Relaxed structures: Nb4N3

In Nb4N3, a fraction x of the N atoms was replaced by C. Every composition used one cell of 14 atoms with 6 of these sites, and the atoms and the lattice relaxed.

Nb4N3 (Fmmm), relaxed in LDA (VASP):
{"group": "Fmmm", "cell": {"a": 6.134, "b": 6.14, "c": 8.536}, "sites": [["N", "4a", 0, 0, 0], ["N", "8f", 0.25, 0.25, 0.25], ["Nb", "8e", 0.25, 0.25, 0], ["Nb", "8i", 0, 0, 0.2529]]}

Nb4C3 (Fmmm), relaxed in LDA (VASP):
{"group": "Fmmm", "cell": {"a": 6.222, "b": 6.223, "c": 8.823}, "sites": [["C", "4a", 0, 0, 0], ["C", "8f", 0.25, 0.25, 0.25], ["Nb", "8e", 0.25, 0.25, 0], ["Nb", "8i", 0, 0, 0.2364]]}
